Crystal record: Zr4RhGa (P4/mcc)

This crystal was built from Zr4CoGa (P4/mcc) by replacing Co by Rh.

VASP relaxed the cell in r2SCAN, with PBE PAW potentials (Ga_d, Zr_sv, Rh_pv), a 450 eV cutoff, Gaussian smearing of 0.1 eV. A copy was also relaxed with PBEsol (VASP) and the machine-learned potential PET-OMat-S.

Computing times, on virtual CPUs of a shared Intel Xeon server
Method | k-points | One run
r2SCAN (VASP) | 5×5×6 | not given
r2SCAN (GPAW) | 5×5×6 | 7.3 min on 8 CPUs
PBEsol (VASP) | 5×5×6 | not given
PET-OMat-S | n/a | under 1 s on 1 CPU
One run is the wall time to compute the 12-atom cell from scratch, at fixed geometry with those k-points, plus any analysis of its bands, orbitals and charges, which differs between methods.

The density of states is a broadened average over interpolated bands, and can be 20% or more from the value at the Fermi level itself.

The crystal is tetragonal (P4/mcc). Its primitive cell in JSON:
{"lattice_angstrom": [[6.6387, 0.0, 0.0], [0.0, 6.6387, 0.0], [0.0, 0.0, 5.4884]], "species": ["Rh", "Rh", "Ga", "Ga", "Zr", "Zr", "Zr", "Zr", "Zr", "Zr", "Zr", "Zr"], "fractional": [[0.0, 0.0, 0.25], [0.0, 0.0, 0.75], [0.5, 0.5, 0.25], [0.5, 0.5, 0.75], [0.1557, 0.335, 0.0], [0.8443, 0.665, 0.0], [0.665, 0.1557, 0.0], [0.335, 0.8443, 0.0], [0.1557, 0.665, 0.5], [0.8443, 0.335, 0.5], [0.665, 0.8443, 0.5], [0.335, 0.1557, 0.5]]}

Formation energy (eV/atom): r2SCAN gives −0.548, PBEsol gives −0.516, PET-OMat-S gives −0.506
Volume per atom (Å³): r2SCAN gives 20.16, PBEsol gives 19.55, PET-OMat-S gives 20.28
Bulk modulus (GPa): PET-OMat-S gives 107
Density of states within 0.4 eV of E_F (states/eV per atom): r2SCAN gives 1.15, PBEsol gives 1.21

It has no band gap in r2SCAN, and the states at the Fermi level are mainly Zr d.

At 0 K, PET-OMat-S finds no imaginary vibration in a supercell of 24 atoms.